Relaxed structures: Cu3SbS4

In Cu3SbS4, one Cu atom in 12 (site 1 of 2) was replaced by Cr or Bi. All runs used one cell of 32 atoms, in which the atoms and the lattice relaxed.

Cu3SbS4 (Pmn21), relaxed in r2SCAN+rVV10:
{"group": "Pmn2_1", "cell": {"a": 7.513, "b": 6.51, "c": 6.245}, "sites": [["Cu", "2a", 0, 0.8337, 0.9978], ["Cu", "4b", 0.2487, 0.3313, 0.9966], ["S", "2a", 0, 0.1674, 0.1117], ["S", "2a", 0, 0.8188, 0.6342], ["S", "4b", 0.2382, 0.6566, 0.1336], ["Sb", "2a", 0, 0.1667, 0.5004]]}

Cr substituting for Cu (site 1 of 2) in Cu3SbS4 (Pmn21), 1 in 12, relaxed in r2SCAN:
32
Lattice="0 6.6152 6.4204 0 -6.478 6.2769 7.546 -0.0686 -6.3486" pbc="T T T"
S 5.906 -2.213 -0.953
S 3.827 1.196 -0.827
Cu 5.657 -4.373 -0.138
Sb 3.704 -1.127 0.014
Cu 5.61 2.212 0.198
S 5.543 -4.368 2.118
S 0 -1.002 2.146
S 2.003 2.179 2.19
S 1.992 -4.09 2.414
S 3.817 -0.958 2.514
S 5.554 2.457 2.486
S 3.729 5.588 2.586
Cu 5.537 -2.317 3.133
Cu 1.846 -1.937 3.135
Cu 3.753 -5.346 3.173
Cu 3.793 1.201 3.244
Cu 2.009 4.23 3.205
Cu 5.7 4.61 3.207
Sb 0 1.188 3.268
S 0 -5.318 5.448
S 5.848 -2.242 5.388
S 1.64 -2.144 5.395
S 3.719 1.264 5.522
S 1.698 4.305 5.459
Cu 1.889 -4.304 6.21
Cu 0 5.604 6.267
Cr 0 -1.176 6.415
Sb 3.842 -1.058 6.362
S 0 0.941 6.53
Cu 1.936 2.281 6.546
S 0 -1.674 8.418
Sb 0 1.145 9.369

Cr substituting for Cu (site 1 of 2) in Cu3SbS4 (Pmn21), 1 in 12, relaxed in PBEsol:
32
Lattice="0 6.5252 6.3616 0 -6.3901 6.2196 7.5009 -0.0676 -6.2906" pbc="T T T"
S 5.868 -2.196 -0.955
S 3.815 1.197 -0.817
Cu 5.609 -4.324 -0.137
Sb 3.658 -1.145 0.013
Cu 5.584 2.187 0.189
S 5.498 -4.3 2.096
S 0 -1.011 2.142
S 2.003 2.157 2.167
S 1.998 -4.033 2.377
S 5.503 2.425 2.448
S 3.808 -0.94 2.525
S 3.693 5.518 2.596
Cu 5.523 -2.272 3.103
Cu 1.852 -1.903 3.1
Cu 3.736 -5.258 3.151
Cu 3.765 1.2 3.222
Cu 1.978 4.186 3.174
Cu 5.649 4.555 3.171
Sb 0 1.186 3.278
S 5.886 -2.237 5.317
S 1.632 -2.128 5.336
S 0 -5.236 5.415
S 1.615 4.221 5.388
S 3.686 1.265 5.474
Cu 1.892 -4.256 6.153
Cu 0 5.55 6.246
Cr 0 -1.159 6.326
Sb 3.842 -1.078 6.304
S 0 0.952 6.462
Cu 1.917 2.254 6.479
S 0 -1.657 8.329
Sb 0 1.103 9.271

Cr substituting for Cu (site 1 of 2) in Cu3SbS4 (Pmn21), 1 in 12, relaxed in r2SCAN+rVV10:
32
Lattice="0 6.5782 6.402 0 -6.44 6.2571 7.5025 -0.0691 -6.3296" pbc="T T T"
S 5.864 -2.202 -0.956
S 3.815 1.186 -0.825
Cu 5.615 -4.35 -0.143
Sb 3.677 -1.13 0.016
Cu 5.581 2.204 0.201
S 5.51 -4.348 2.105
S 0 -1 2.139
S 1.993 2.162 2.178
S 1.983 -4.06 2.405
S 3.808 -0.946 2.508
S 5.52 2.449 2.478
S 3.695 5.563 2.58
Cu 5.507 -2.308 3.123
Cu 1.844 -1.915 3.127
Cu 3.731 -5.309 3.168
Cu 3.771 1.2 3.24
Cu 1.996 4.201 3.196
Cu 5.658 4.594 3.199
Sb 0 1.182 3.271
S 0 -5.283 5.43
S 5.828 -2.236 5.362
S 1.639 -2.133 5.374
S 1.674 4.273 5.435
S 3.688 1.255 5.504
Cu 1.887 -4.281 6.187
Sb 3.826 -1.061 6.345
Cu 0 5.58 6.259
Cr 0 -1.167 6.392
S 0 0.943 6.518
Cu 1.922 2.273 6.531
S 0 -1.668 8.393
Sb 0 1.131 9.341

Bi substituting for Cu (site 1 of 2) in Cu3SbS4 (Pmn21), 1 in 12, relaxed in r2SCAN:
32
Lattice="0 6.6047 6.3292 0 -6.6249 6.3499 7.7305 0.0101 -6.3395" pbc="T T T"
S 5.433 -2.523 -0.979
S 3.876 1.16 -0.876
Cu 5.799 2.214 -0.103
Sb 3.723 -1.077 0.039
Cu 5.656 -4.454 0.181
S 5.765 2.175 2.187
S 5.551 -4.266 2.484
S 3.861 -1.093 2.474
S 2.179 2.349 2.473
S 3.869 5.522 2.464
S 0 -1.322 2.613
Sb 0 1.18 2.677
Cu 2.017 -2.336 3.082
Cu 5.713 4.279 3.071
Cu 3.763 -5.516 3.187
Cu 5.795 -2.104 3.2
Cu 3.967 1.099 3.176
Cu 1.935 4.511 3.19
S 0 1.444 5.299
S 2.298 -2.533 5.36
S 5.961 -2.208 5.508
S 3.854 1.15 5.464
S 1.77 4.407 5.498
Bi 0 -1.116 5.98
Cu 1.931 2.204 6.237
Sb 4.007 -1.087 6.378
S 0 -5.479 6.491
Cu 2.074 -4.464 6.52
Cu 0 5.437 6.506
S 1.966 2.165 8.526
S 0 -1.123 8.695
Sb 0 1.203 9.679

Bi substituting for Cu (site 1 of 2) in Cu3SbS4 (Pmn21), 1 in 12, relaxed in PBEsol:
32
Lattice="0 6.521 6.2621 0 -6.6143 6.3592 7.6193 0.0466 -6.3107" pbc="T T T"
S 5.485 -2.518 -0.986
S 3.81 1.203 -0.908
Cu 5.689 2.193 -0.119
Sb 3.72 -1.059 0.053
Cu 5.602 -4.431 0.173
S 5.657 2.135 2.148
S 5.451 -4.236 2.448
S 2.168 2.332 2.4
S 0 -1.368 2.513
S 3.791 -1.108 2.53
S 3.828 5.46 2.482
Sb 0 1.139 2.656
Cu 5.654 4.222 3.03
Cu 1.965 -2.345 3.078
Cu 3.894 1.068 3.143
Cu 3.725 -5.5 3.192
Cu 5.686 -2.12 3.227
Cu 1.933 4.448 3.178
S 0 1.493 5.221
S 2.135 -2.564 5.325
S 3.809 1.156 5.403
S 1.761 4.31 5.446
S 5.858 -2.257 5.494
Bi 0 -1.04 6.103
Cu 1.93 2.146 6.192
S 0 -5.522 6.445
Sb 3.899 -1.106 6.363
Cu 0 5.327 6.433
Cu 2.017 -4.477 6.483
S 1.963 2.088 8.459
S 0 -1.187 8.806
Sb 0 1.185 9.693

Bi substituting for Cu (site 1 of 2) in Cu3SbS4 (Pmn21), 1 in 12, relaxed in r2SCAN+rVV10:
32
Lattice="0 6.5682 6.298 0 -6.5967 6.3274 7.69 0.0142 -6.3127" pbc="T T T"
S 5.407 -2.52 -0.98
S 3.858 1.158 -0.878
Cu 5.764 2.202 -0.105
Sb 3.708 -1.071 0.042
Cu 5.625 -4.437 0.185
S 5.735 2.16 2.172
S 5.515 -4.241 2.476
S 3.841 -1.089 2.47
S 2.175 2.341 2.461
S 3.849 5.494 2.456
S 0 -1.319 2.602
Sb 0 1.178 2.669
Cu 2.008 -2.328 3.068
Cu 5.682 4.255 3.053
Cu 3.739 -5.492 3.177
Cu 5.77 -2.089 3.192
Cu 3.951 1.091 3.162
Cu 1.92 4.494 3.177
S 2.283 -2.534 5.333
S 0 1.447 5.268
S 3.832 1.144 5.435
S 5.932 -2.202 5.486
S 1.758 4.381 5.471
Bi 0 -1.111 5.948
Cu 1.926 2.188 6.208
Sb 3.982 -1.085 6.354
S 0 -5.459 6.461
Cu 2.065 -4.452 6.497
Cu 0 5.401 6.487
S 1.955 2.146 8.485
S 0 -1.126 8.658
Sb 0 1.19 9.653

Bi substituting for Cu (site 1 of 2) in Cu3SbS4 (Pmn21), 1 in 12, relaxed in HSE06:
32
Lattice="0 6.6494 6.3707 0 -6.6035 6.3225 7.8427 -0.023 -6.3466" pbc="T T T"
S 5.432 -2.459 -0.94
S 3.918 1.113 -0.842
Cu 5.914 2.183 -0.069
Sb 3.728 -1.081 0.011
Cu 5.71 -4.45 0.208
S 5.896 2.185 2.237
S 3.918 -1.112 2.379
S 3.925 5.514 2.404
S 5.682 -4.299 2.537
S 2.16 2.327 2.561
S 0 -1.229 2.72
Sb 0 1.214 2.667
Cu 3.79 -5.538 3.146
Cu 2.06 -2.31 3.067
Cu 5.922 -2.077 3.143
Cu 5.783 4.316 3.091
Cu 4.053 1.088 3.17
Cu 1.921 4.549 3.167
S 0 1.4 5.301
S 2.411 -2.436 5.407
S 6.043 -2.153 5.518
S 3.925 1.136 5.505
S 1.8 4.473 5.542
Bi 0 -1.13 5.86
Cu 1.929 2.206 6.278
Sb 4.114 -1.058 6.358
S 0 -5.398 6.506
Cu 0 5.543 6.506
Cu 2.133 -4.427 6.554
S 0 -1.041 8.576
S 1.947 2.208 8.584
Sb 0 1.201 9.67

Bi substituting for Cu (site 1 of 2) in Cu3SbS4 (Pmn21), 1 in 12, relaxed in HSE12s:
32
Lattice="0 6.6755 6.404 0 -6.5995 6.3244 7.8764 -0.038 -6.3642" pbc="T T T"
S 5.443 -2.438 -0.936
S 3.926 1.095 -0.832
Cu 5.948 2.175 -0.06
Sb 3.737 -1.089 -0.001
Cu 5.725 -4.452 0.215
S 5.942 2.187 2.256
S 3.934 -1.115 2.352
S 3.942 5.523 2.392
S 5.738 -4.31 2.561
S 2.139 2.327 2.601
Sb 0 1.222 2.669
S 0 -1.196 2.769
Cu 3.8 -5.545 3.134
Cu 2.078 -2.31 3.057
Cu 5.961 -2.069 3.132
Cu 5.798 4.328 3.096
Cu 4.076 1.093 3.174
Cu 1.915 4.569 3.172
S 0 1.384 5.31
S 2.434 -2.4 5.428
S 6.061 -2.132 5.535
S 3.95 1.133 5.532
S 1.816 4.505 5.575
Bi 0 -1.125 5.859
Cu 1.929 2.213 6.304
Sb 4.14 -1.051 6.363
S 0 -5.381 6.533
Cu 0 5.585 6.519
Cu 2.152 -4.414 6.579
S 0 -0.994 8.577
S 1.934 2.225 8.62
Sb 0 1.215 9.691
